SnPbSi8Ge8C2 (P1)

This crystal was built from SnSi8C (Cm; itself made from Si by substitution) by replacing 50% of the Si by Ge in an ordered pattern, then replacing 50% of the Sn by Pb in an ordered pattern.

We optimised the atoms and lattice with plane-wave PBEsol in our DFT code. For comparison we relaxed it with the machine-learned potential PET-OMat-S and r2SCAN (our DFT code).

Computing times, on virtual CPUs of a shared AMD EPYC server
Method | k-points | One run
PBEsol (our DFT code) | 4×3×2 | 86 s on 1 CPU
r2SCAN (our DFT code) | 4×3×2 | 53 s on 1 CPU
SCAN+rVV10 (VASP) | 4×3×2 | not given
HSE06 (our DFT code) | 3×3×2 | 2.2 min on 2 CPUs
PBE0 (our DFT code) | 3×3×2 | 2.9 min on 2 CPUs
PET-OMat-S | n/a | under 1 s on 1 CPU
One run is the wall time to compute the 20-atom cell from scratch, at fixed geometry with those k-points, plus any analysis of its bands, orbitals and charges, which differs between methods. Semilocal runs correct the energies, forces and stresses of HSE06 (our DFT code) and PBE0 (our DFT code) for a coarse k-mesh, and a single run's time leaves them out.

The formation energy's elemental references include diamond-cubic C.

The crystal is triclinic (P1). Its primitive cell in fractional coordinates:
a, b, c = 6.637, 6.626, 10.224 Å; α, β, γ = 83.74°, 108.59°, 110.47°
C 0.205 0.8792 0.1718
C 0.7116 0.3792 0.1783
Ge 0.3408 0.336 0.383
Ge 0.8612 0.8564 0.3828
Ge 0.1274 0.3789 0.0184
Ge 0.6286 0.8796 0.0208
Ge 0.424 0.8814 0.6109
Ge 0.9211 0.3811 0.6046
Ge 0.0257 0.8808 0.8149
Ge 0.5259 0.3806 0.8168
Si 0.0434 0.7608 0.6086
Si 0.5433 0.2603 0.6098
Si 0.8802 0.714 0.1835
Si 0.3731 0.2075 0.183
Si 0.6453 0.7607 0.8134
Si 0.142 0.2611 0.8095
Si 0.2484 0.7628 0.0255
Si 0.7493 0.2634 0.0283
Pb 0.4306 0.7603 0.3693
Sn 0.9231 0.266 0.3667

Property | PBEsol | PET-OMat-S | r2SCAN
Formation energy (eV/atom) | 0.236 | 0.243 | 0.237
Volume per atom (Å³) | 19.96 | 20.59 | 20.13
Bulk modulus (GPa) | n/a | 74 | 85
Shear modulus (GPa) | n/a | 45 | 58

It has no band gap in PBEsol.

At 0 K, r2SCAN finds no imaginary vibration at the zone centre. In PBEsol it is unstable against its elements.